Relaxed structures: InGaSb2

The amount of Ge in InGaSb2 was varied, by putting it in place of one In atom in cells of 32 and 16 atoms. In each cell the atoms and the lattice relaxed.

InGaSb2 (P-4m2), relaxed in r2SCAN (VASP):
{"group": "P-4m2", "cell": {"a": 4.493, "c": 12.671}, "sites": [["Ga", "2g", 0, 0.5, 0.1169], ["In", "2g", 0, 0.5, 0.633], ["Sb", "1b", 0.5, 0.5, 0], ["Sb", "1c", 0.5, 0.5, 0.5], ["Sb", "2e", 0, 0, 0.2332]]}

InGaSb2 (P-4m2), relaxed in PBEsol (Quantum ESPRESSO):
{"group": "P-4m2", "cell": {"a": 4.474, "c": 12.593}, "sites": [["Ga", "2g", 0, 0.5, 0.1169], ["In", "2g", 0, 0.5, 0.633], ["Sb", "1b", 0.5, 0.5, 0], ["Sb", "1c", 0.5, 0.5, 0.5], ["Sb", "2e", 0, 0, 0.2332]]}

Ge substituting for In in InGaSb2 (P-4m2), 12.5% Ge, relaxed in r2SCAN (VASP):
32
Lattice="9.0263 0 0 0 9.0544 0 -4.5132 -4.5272 12.5205" pbc="T T T"
Ga 0 0 0.022
Ga 4.513 0 0.104
Ga 0 4.527 0.1
Ga 4.513 4.527 0.191
Sb 2.236 0 1.535
Sb 6.79 0 1.535
Sb 2.212 4.527 1.626
Sb 6.814 4.527 1.626
Ga 2.247 2.224 3.036
Ga 6.78 2.224 3.036
Ga 2.247 6.83 3.036
Ga 6.78 6.83 3.036
Sb 4.513 2.27 4.471
Sb 4.513 6.785 4.471
Sb 0 2.199 4.555
Sb 0 6.855 4.555
Ge 0 0 6.139
In 4.513 0 6.108
In 0 4.527 6.205
In 4.513 4.527 6.153
Sb -2.178 0 7.739
Sb 2.178 0 7.739
Sb -2.267 4.527 7.844
Sb 2.267 4.527 7.844
In -2.213 -2.245 9.48
In 2.213 -2.245 9.48
In -2.213 2.246 9.48
In 2.213 2.246 9.48
Sb 4.513 -2.225 11.117
Sb 4.513 2.225 11.117
Sb 0 -2.243 11.214
Sb 0 2.243 11.214

Ge substituting for In in InGaSb2 (P-4m2), 12.5% Ge, relaxed in PBEsol (Quantum ESPRESSO):
32
Lattice="8.9975 0 0 0 9.0271 0 -4.4988 -4.5136 12.3723" pbc="T T T"
Ga 0 0 0.008
Ga 4.499 0 0.105
Ga 0 4.514 0.101
Ga 4.499 4.514 0.203
Sb 2.225 0 1.51
Sb 6.773 0 1.51
Sb 2.201 4.514 1.613
Sb 6.796 4.514 1.613
Ga 2.237 2.214 2.998
Ga 6.76 2.214 2.998
Ga 2.237 6.813 2.998
Ga 6.76 6.813 2.998
Sb 4.499 2.264 4.415
Sb 4.499 6.763 4.415
Sb 0 2.194 4.5
Sb 0 6.833 4.5
In 4.499 0 6.034
Ge 0 0 6.064
In 0 4.514 6.132
In 4.499 4.514 6.08
Sb -2.171 0 7.648
Sb 2.171 0 7.648
Sb -2.26 4.514 7.754
Sb 2.26 4.514 7.754
In -2.202 -2.236 9.368
In 2.202 -2.236 9.368
In -2.202 2.236 9.368
In 2.202 2.236 9.368
Sb 4.499 -2.214 10.98
Sb 4.499 2.214 10.98
Sb 0 -2.232 11.09
Sb 0 2.232 11.09

Ge substituting for In in InGaSb2 (P-4m2), 25% Ge, relaxed in r2SCAN (VASP):
16
Lattice="4.4704 4.47 0 -4.4704 4.47 0 0 -4.47 12.7142" pbc="T T T"
Ga 0 0 0.123
Ga 0 4.47 0.085
Sb -2.218 4.47 1.606
Sb 2.218 4.47 1.606
Ga -2.235 2.235 3.099
Ga 2.235 2.235 3.099
Sb 0 2.18 4.605
Sb 0 6.76 4.605
Ge 0 0 6.249
In 0 4.47 6.259
Sb -2.176 0 7.891
Sb 2.176 0 7.891
In -2.235 2.235 9.613
In 2.235 2.235 9.613
Sb 0 -2.25 11.327
Sb 0 2.25 11.327

Ge substituting for In in InGaSb2 (P-4m2), 25% Ge, relaxed in PBEsol (Quantum ESPRESSO):
16
Lattice="4.4616 4.4418 0 -4.4616 4.4418 0 0 -4.4418 12.6014" pbc="T T T"
Ga 0 0 0.148
Ga 0 4.442 0.063
Sb -2.198 4.442 1.593
Sb 2.198 4.442 1.593
Ga -2.231 2.221 3.08
Ga 2.231 2.221 3.08
Sb 0 2.158 4.569
Sb 0 6.726 4.569
Ge 0 0 6.197
In 0 4.442 6.206
Sb -2.161 0 7.81
Sb 2.161 0 7.81
In -2.231 2.221 9.527
In 2.231 2.221 9.527
Sb 0 -2.252 11.219
Sb 0 2.252 11.219
